Cs6BiSbS6 (R3m)

Cs6BiSbS6 was modelled from Cs3SbTe3 (R3m) by replacing 50% of the Sb by Bi in an ordered pattern, then replacing Te by S.

Method
We optimised the atoms and lattice with plane-wave r2SCAN in VASP, keeping the symmetry. We then ran the hybrid HSE06 (VASP) on the result. For comparison we relaxed it with PBEsol (VASP).

Computing times, on virtual CPUs of a shared AMD EPYC server
Method | k-points | One run
r2SCAN (VASP) | 3×3×3 | 2.3 min on 2 CPUs
PBEsol (VASP) | 3×3×3 | 2.1 min on 1 CPU
HSE06 (VASP) | 2×2×2 | 2.2 min on 8 CPUs
One run is the wall time to compute the 14-atom cell from scratch, at fixed geometry with those k-points, plus any analysis of its bands, orbitals and charges, which differs between methods. Semilocal runs correct the energies, forces and stresses of HSE06 (VASP) for a coarse k-mesh, and a single run's time leaves them out.

Spin-orbit coupling is left out of the properties listed below, though the crystal holds Bi and Sb. The formation energy's elemental references include the S8 molecule. Optical values are for the mean permittivity over polarisations, from direct transitions, broadened by 0.1 eV or more, and lack excitons, local fields and phonons. They have a k-mesh of their own (4×4×4), which can leave them a few per cent off. For HSE06 they come from the transitions of r2SCAN, all moved by the difference between the direct gaps, which can jump by a few tenths of an eV where that gap changes its k-point or its bands. The onset of absorption is not the band gap. In tests on known crystals, it was typically 23% too low in PBEsol and 8% too low in r2SCAN, but 9% too high with the hybrid HSE06. The HSE06 k-mesh is coarse, which can put its gap about 0.05 eV off.

Structure
The crystal is trigonal (R3m). Its primitive cell in extended XYZ format, in Å:
14
Lattice="0 -6.6056 -4.772 5.7206 -3.3028 4.772 -5.7206 -3.3028 4.772" pbc="T T T"
Bi 0 -6.606 -2.194
Sb 0 -6.606 5.035
S 0 -8.916 -1.168
S 0 -8.827 6.019
S -2.001 -5.45 -1.168
S -1.924 -5.495 6.019
S 2.001 -5.45 -1.168
S 1.924 -5.495 6.019
Cs 0 -2.897 -0.058
Cs 0 -9.444 2.366
Cs 3.211 -8.46 -0.058
Cs -2.458 -5.186 2.366
Cs -3.211 -8.46 -0.058
Cs 2.458 -5.186 2.366

Properties
Method | Band gap (eV) | Formation energy (eV/atom) | Volume per atom (Å³) | Onset of strong absorption (10 per μm), in eV
r2SCAN | 2.43 | −1.102 | 38.64 | 3.18
HSE06 | 2.95 | n/a | n/a | 3.66
PBEsol | 2.05 | −0.936 | 36.60 | 2.81

In r2SCAN the gap is indirect; the valence edge is mainly S p; the conduction edge is mainly S p and Bi p. LDA in the program GPAW disagrees on the volume per atom, giving 33.71 Å³.

Stability
At 0 K, PBEsol finds a vibration that is very soft or unstable.